Relaxed structures: WO3

In WO3, one W atom in 8 was replaced by Al, Ge or Pd. All runs used one cell of 32 atoms, in which the atoms and the lattice relaxed.

Al substituting for W in WO3 (P-421m), 1 in 8, spin-polarized, relaxed in r2SCAN:
32
Lattice="-0.0309 0.0309 7.73 -0.0061 -7.5216 3.8347 7.5525 -0.0248 -3.8953" pbc="T T T"
W 5.745 -1.981 -0.276
O 5.64 -3.781 -0.072
O 3.767 -1.895 -0.031
W 5.796 -5.747 0.155
W 1.963 -1.695 0.18
O 5.64 -1.877 1.834
O 5.752 -5.658 1.928
O 1.883 -1.748 1.948
W 5.721 -1.957 3.588
O 1.865 -7.463 3.745
O 3.699 -5.629 3.745
O 5.653 -7.525 3.804
O -0.003 -5.624 3.791
Al 1.839 -5.603 3.84
O 1.86 -3.761 3.791
O 5.641 -3.77 3.787
O -0.007 -1.852 3.823
O 3.766 -1.85 3.84
O 5.614 -0.002 3.84
W 5.453 -5.721 4.014
W 1.958 -2.007 4.051
O 1.854 -5.617 5.718
O 5.633 -1.87 5.7
O 5.505 -5.64 5.783
O 1.87 -1.963 5.823
W 1.919 -5.682 7.485
O -0.019 -1.853 7.682
O 1.822 -7.49 7.766
O -0.003 -5.557 7.846
O 3.726 -5.586 7.766
O 1.793 -3.761 7.846
O 1.79 -5.554 9.595

Al substituting for W in WO3 (P-421m), 1 in 8, spin-polarized, relaxed in PBEsol:
32
Lattice="-0.001 0.001 7.6974 -0.0019 -7.5422 3.8477 7.5432 0.0009 -3.8497" pbc="T T T"
W 5.733 -1.961 -0.233
O 7.541 -5.646 -0.035
O 5.637 -3.78 -0.033
O 3.787 -1.874 -0.011
O 5.646 -0.015 -0.011
W 5.764 -5.734 0.178
W 1.962 -1.725 0.179
O 5.664 -1.892 1.85
O 5.701 -5.664 1.965
O 1.893 -1.787 1.967
W 5.733 -1.961 3.616
O 1.873 -7.493 3.813
Al 1.856 -5.628 3.827
O 3.721 -5.645 3.813
O 1.875 -3.77 3.815
O 5.656 -3.784 3.815
O 0.009 -1.866 3.817
O 3.791 -1.866 3.837
O 5.638 -0.019 3.837
O 7.52 -5.639 3.917
W 5.496 -5.732 4.027
W 1.963 -1.993 4.028
O 1.858 -5.631 5.741
O 5.664 -1.892 5.698
O 5.557 -5.663 5.814
O 1.893 -1.93 5.815
W 1.863 -5.635 7.531
O 0.013 -1.885 7.665
O 1.867 -7.517 7.762
O 3.745 -5.639 7.762
O 1.868 -3.749 7.767
O 1.858 -5.63 9.594

Al substituting for W in WO3 (P-421m), 1 in 8, spin-polarized, relaxed in r2SCAN+rVV10:
32
Lattice="-0.0312 0.0312 7.713 -0.0072 -7.5029 3.8259 7.5342 -0.024 -3.8871" pbc="T T T"
W 5.726 -1.971 -0.281
O 5.627 -3.773 -0.074
O 3.761 -1.894 -0.033
W 5.783 -5.726 0.156
W 1.953 -1.694 0.181
O 5.627 -1.872 1.822
O 5.747 -5.643 1.929
O 1.878 -1.734 1.95
W 5.7 -1.945 3.575
O 1.861 -7.444 3.728
O 3.689 -5.616 3.728
O 5.642 -7.508 3.793
O 0 -5.612 3.776
Al 1.837 -5.592 3.83
O 1.856 -3.755 3.776
O 5.628 -3.76 3.778
O -0.006 -1.848 3.813
O 3.757 -1.843 3.828
O 5.598 -0.002 3.828
W 5.442 -5.701 4.007
W 1.947 -2.003 4.043
O 1.85 -5.605 5.703
O 5.619 -1.863 5.678
O 5.482 -5.626 5.776
O 1.864 -1.968 5.816
W 1.912 -5.667 7.471
O -0.019 -1.849 7.665
O 1.813 -7.472 7.758
O 3.716 -5.568 7.758
O -0.007 -5.543 7.836
O 1.788 -3.748 7.836
O 1.786 -5.541 9.578

Ge substituting for W in WO3 (P-421m), 1 in 8, spin-polarized, relaxed in r2SCAN:
32
Lattice="0.0009 -0.0009 7.8038 -0.0074 -7.4973 3.9028 7.4964 0.0083 -3.901" pbc="T T T"
W 5.695 -1.942 -0.289
O 7.488 -5.606 0
O 5.595 -3.756 -0.044
O 3.765 -1.855 -0.017
O 5.607 -0.012 -0.018
W 5.681 -5.692 0.233
W 1.947 -1.742 0.231
O 5.641 -1.888 1.868
O 1.841 -5.594 1.983
O 5.63 -5.638 1.986
O 1.894 -1.803 1.983
W 5.697 -1.944 3.613
O 1.846 -7.441 3.903
Ge 1.834 -5.587 3.892
O 3.689 -5.599 3.903
O 7.469 -5.609 3.948
O 5.62 -3.761 3.855
O 1.862 -3.744 3.901
O 0.012 -1.851 3.857
O 3.77 -1.849 3.885
O 5.601 -0.017 3.885
W 5.487 -5.691 4.134
W 1.948 -1.937 4.134
O 1.84 -5.592 5.817
O 5.643 -1.891 5.769
O 5.548 -5.639 5.886
O 1.894 -1.886 5.887
W 1.838 -5.591 7.601
O 1.852 -7.473 7.847
O 3.721 -5.605 7.847
O 1.865 -3.725 7.849
O 0.017 -1.876 7.756

Ge substituting for W in WO3 (P-421m), 1 in 8, spin-polarized, relaxed in PBEsol (doubtful):
32
Lattice="0.0005 -0.0005 7.641 -0.0011 -7.556 3.821 7.5555 0.0016 -3.82" pbc="T T T"
W 5.766 -1.988 -0.223
O 7.543 -5.653 0.021
O 5.653 -3.789 -0.04
O 3.8 -1.862 -0.013
O 5.641 -0.021 -0.013
W 5.717 -5.768 0.152
W 1.989 -1.764 0.151
O 5.671 -1.892 1.829
O 5.636 -5.671 1.945
O 1.894 -1.854 1.944
W 5.767 -1.989 3.598
O 1.874 -7.502 3.84
O 3.724 -5.653 3.84
O 7.502 -5.654 3.83
Ge 1.849 -5.628 3.806
O 1.877 -3.766 3.841
O 5.658 -3.794 3.781
O 0.012 -1.876 3.78
O 3.805 -1.875 3.806
O 1.877 0 3.829
O 5.654 -0.026 3.806
W 5.542 -5.767 3.972
W 1.991 -1.94 3.972
O 5.67 -1.891 5.648
O 1.858 -5.636 5.745
O 5.632 -5.671 5.765
O 1.894 -1.859 5.765
W 1.853 -5.631 7.635
O 1.877 -3.725 7.65
O 0.017 -1.881 7.601
O 3.778 -5.654 7.65
O 1.858 -5.637 9.538

Ge substituting for W in WO3 (P-421m), 1 in 8, spin-polarized, relaxed in r2SCAN+rVV10:
32
Lattice="0.0012 -0.0012 7.7731 -0.0074 -7.4856 3.8877 7.4844 0.0086 -3.8853" pbc="T T T"
W 5.688 -1.941 -0.289
O 7.476 -5.597 -0.006
O 5.587 -3.752 -0.046
O 3.761 -1.851 -0.017
O 5.597 -0.015 -0.017
W 5.67 -5.685 0.231
W 1.946 -1.738 0.229
O 5.633 -1.887 1.852
O 1.837 -5.584 1.969
O 5.627 -5.63 1.986
O 1.892 -1.791 1.983
W 5.69 -1.943 3.598
O 5.611 -3.758 3.84
O 0.014 -1.849 3.84
O 1.843 -7.426 3.881
Ge 1.83 -5.576 3.879
O 3.679 -5.589 3.881
O 7.454 -5.6 3.94
O 1.859 -3.738 3.879
O 3.766 -1.846 3.868
O 5.593 -0.02 3.868
W 5.477 -5.685 4.117
W 1.947 -1.932 4.116
O 5.634 -1.887 5.737
O 1.836 -5.583 5.793
O 5.53 -5.632 5.871
O 1.892 -1.889 5.872
W 1.834 -5.581 7.579
O 0.02 -1.873 7.725
O 1.849 -7.462 7.825
O 3.716 -5.596 7.825
O 1.862 -3.716 7.826

Ge substituting for W in WO3 (P-421m), 1 in 8, spin-polarized, relaxed in HSE06:
32
Lattice="0.0099 -0.0099 7.7822 0.0395 -7.5007 3.9006 7.4908 -0.0296 -3.8816" pbc="T T T"
W 5.732 -2.002 -0.261
O 7.508 -5.63 0.017
O 5.571 -3.802 -0.032
O 3.784 -1.852 -0.003
O 5.583 -0.054 -0.003
W 5.736 -5.763 0.238
W 1.995 -1.725 0.232
O 5.671 -1.941 1.889
O 5.645 -5.684 1.979
O 1.84 -5.57 1.996
O 1.922 -1.807 1.975
W 5.753 -2.022 3.628
O 0.042 -1.81 3.849
O 1.894 -7.447 3.91
O 7.487 -5.677 3.931
Ge 1.869 -5.6 3.893
O 3.717 -5.624 3.91
O 5.642 -3.808 3.859
O 1.87 -3.747 3.898
O 3.792 -1.878 3.894
O 5.609 -0.062 3.894
W 5.495 -5.765 4.132
W 2.003 -1.976 4.12
O 1.837 -5.568 5.793
O 5.677 -1.946 5.784
O 5.578 -5.692 5.876
O 1.924 -1.885 5.861
W 1.794 -5.525 7.562
O 0.047 -1.882 7.74
O 1.997 -7.435 7.834
O 3.704 -5.728 7.834
O 1.916 -3.726 7.813

Pd substituting for W in WO3 (P-421m), 1 in 8, spin-polarized, relaxed in r2SCAN:
32
Lattice="0.0017 -0.0017 7.8559 -0.0028 -7.533 3.9296 7.5313 0.0046 -3.9263" pbc="T T T"
W 5.704 -1.936 -0.276
O 7.465 -5.634 -0.036
O 5.616 -3.768 -0.026
O 3.782 -1.888 -0.007
O 1.868 -0.014 -0.02
O 5.656 -0.014 -0.007
W 5.687 -5.704 0.242
W 1.941 -1.786 0.242
O 5.664 -1.896 1.909
O 1.898 -5.665 1.987
O 5.663 -5.663 1.995
O 1.901 -1.821 1.992
W 5.709 -1.941 3.653
Pd 1.855 -5.623 3.88
O 3.779 -5.633 3.909
O 5.662 -3.773 3.899
O 1.87 -3.702 3.89
O 0.004 -1.852 3.9
O 3.786 -1.849 3.923
O 5.617 -0.018 3.923
O 7.528 -5.645 3.98
W 5.551 -5.706 4.171
W 1.941 -1.924 4.168
O 5.666 -1.898 5.836
O 5.586 -5.666 5.921
O 1.844 -5.612 5.861
O 1.9 -1.899 5.921
W 1.85 -5.618 7.619
O 0.01 -1.899 7.825
O 1.87 -7.5 7.892
O 3.732 -5.638 7.892
O 1.881 -3.764 7.906

Pd substituting for W in WO3 (P-421m), 1 in 8, spin-polarized, relaxed in PBEsol (doubtful):
32
Lattice="-0.0001 0.0001 7.6631 -0.0005 -7.5836 3.8314 7.5837 0.0003 -3.8317" pbc="T T T"
W 5.767 -1.975 -0.22
O 7.534 -5.685 0.02
O 5.678 -3.794 -0.038
O 3.811 -1.892 -0.016
O 1.89 0 0.019
O 5.684 -0.019 -0.016
W 5.728 -5.769 0.143
W 1.978 -1.799 0.143
O 5.685 -1.893 1.838
O 5.658 -5.685 1.947
O 1.893 -1.874 1.945
W 5.766 -1.974 3.611
Pd 1.869 -5.661 3.827
O 7.541 -5.678 3.844
O 5.687 -3.795 3.794
O 0.002 -1.886 3.794
O 3.813 -1.875 3.815
O 1.887 -0.002 3.845
O 5.667 -0.021 3.815
O 3.791 -5.681 3.851
O 1.893 -3.743 3.852
W 5.59 -5.77 3.974
W 1.977 -1.937 3.975
O 5.685 -1.893 5.67
O 1.872 -5.664 5.79
O 5.666 -5.685 5.777
O 1.893 -1.867 5.778
W 1.868 -5.66 7.649
O 0.003 -1.895 7.626
O 3.794 -5.679 7.677
O 1.887 -3.749 7.676
O 1.872 -5.664 9.536

Pd substituting for W in WO3 (P-421m), 1 in 8, spin-polarized, relaxed in r2SCAN+rVV10:
32
Lattice="0.0016 -0.0016 7.8173 -0.0035 -7.5218 3.9102 7.5203 0.005 -3.9072" pbc="T T T"
W 5.697 -1.934 -0.275
O 7.455 -5.626 -0.041
O 5.607 -3.763 -0.027
O 3.777 -1.884 -0.008
O 1.865 -0.01 -0.025
O 5.646 -0.015 -0.008
W 5.679 -5.696 0.239
W 1.939 -1.781 0.238
O 5.655 -1.892 1.888
O 1.893 -5.656 1.965
O 5.661 -5.655 1.994
O 1.897 -1.81 1.992
W 5.701 -1.939 3.634
Pd 1.851 -5.614 3.857
O 3.769 -5.624 3.885
O 5.653 -3.769 3.878
O 1.868 -3.698 3.866
O 0.005 -1.849 3.881
O 3.782 -1.846 3.902
O 5.609 -0.019 3.902
O 7.514 -5.636 3.969
W 5.541 -5.698 4.148
W 1.939 -1.921 4.146
O 1.839 -5.602 5.829
O 5.658 -1.895 5.796
O 5.569 -5.656 5.902
O 1.897 -1.903 5.901
W 1.846 -5.609 7.59
O 0.011 -1.896 7.785
O 1.867 -7.489 7.86
O 3.727 -5.63 7.86
O 1.878 -3.756 7.876
